Hexagonal CaRh3SiGe from first principles

CaRh3SiGe was built from CaRh3GaGe (P-6m2) by replacing Ga by Si.

Method
The DFT code relaxed the cell in r2SCAN, with the DFT code's soft PAW datasets, plane waves to 500 eV, Gaussian smearing of 0.1 eV. A copy was also relaxed with the hybrid HSE06.

Computing times, on virtual CPUs of a shared AMD EPYC server
Method | k-points | One run
r2SCAN | 8×8×11 | 57 s on 1 CPU
r2SCAN (second run) | 8×8×11 | 32 s on 1 CPU
HSE06 | 7×7×9 | 49 s on 6 CPUs
HISS+SOC | 7×7×9 | 2.4 min on 16 CPUs
PBEsol+DMFT (w2dynamics) | 14×10×10 | not given
One run is the wall time to compute the 6-atom cell from scratch, at fixed geometry with those k-points, plus any analysis of its bands, orbitals and charges, which differs between methods. DMFT's k-points and times are for primitive cells, which can have fewer atoms, and one run covers its bands and all the iterations of its loop.

A machine-learned potential finds that this structure, once disturbed, distorts and gains at least 20 meV per atom. The plasma energy is the unscreened one, from the bands' slopes on the Fermi surface, which was sampled on a fine grid of its own, and not on the k-mesh. It is not the plasmon's energy, which is shifted by transitions between bands. Among metals that have been measured, Drude fits to optical data mostly come within 10% of such values for simple and noble metals. They are up to about 40% lower for transition metals and their compounds, and lower still for strongly correlated ones. The mean over directions is a root mean square, and can be far from the value in any one direction: here the values in the basal plane and along c differ by a factor of up to 2.6. The product ρλ of resistivity and mean free path follows from the Fermi surface alone, which was sampled on a fine grid of its own, and not on the k-mesh. It assumes one mean free path λ for all electrons, and gives neither ρ nor λ by itself. The smaller it is, the less resistivity a thin film's or wire's surfaces add. As a guide to real films it is rough: among metals that have been measured, fits to resistivity against thickness match it for some, and are larger for most, at times tenfold. The mean over directions is a harmonic one, and can be far from the value in any one direction: here the values in the basal plane and along c differ by a factor of up to 4.9. HSE06 tends to make a metal's bands too wide and its moments too large, so a GGA is often nearer to measurement.

Structure
{"space_group": "P-6m2 (No. 187)", "abc_angstrom": [5.636, 5.636, 3.619], "angles": [90, 90, 120], "sites": [["Ca", "1a", 0, 0, 0], ["Si", "1c", 0.3333, 0.6667, 0], ["Ge", "1e", 0.6667, 0.3333, 0], ["Rh", "3k", 0.007, 0.5035, 0.5]]}

Stability
At 0 K, PBEsol in a DFT program finds no imaginary vibration at the zone centre, though the machine-learned potential PET-MAD-S 1.6 finds it unstable, with imaginary vibration in a supercell of 48 atoms (down to 107i cm⁻¹).

Properties
Property | Method and value
Formation energy (eV/atom) | r2SCAN gives −0.853, HSE06 gives −1.008
Volume per atom (Å³) | r2SCAN gives 16.59, HSE06 gives 16.49
Drude plasma energy (mean over directions), in eV | r2SCAN gives 5.11
Resistivity times mean free path, ρλ (mean over directions), in 10⁻¹⁶ Ω m² | r2SCAN gives 14.3

It has no band gap in r2SCAN. It has none in HSE06 or HISS+SOC either. Dynamical mean-field theory (PBEsol+DMFT in w2dynamics; U = 4.5 eV and J = 0.67 eV on Rh d) describes the paramagnet at 600 K. Such results depend on U and J. The paramagnet is a Fermi liquid. It has a mass enhancement of 1.1 and no large unscreened d moment.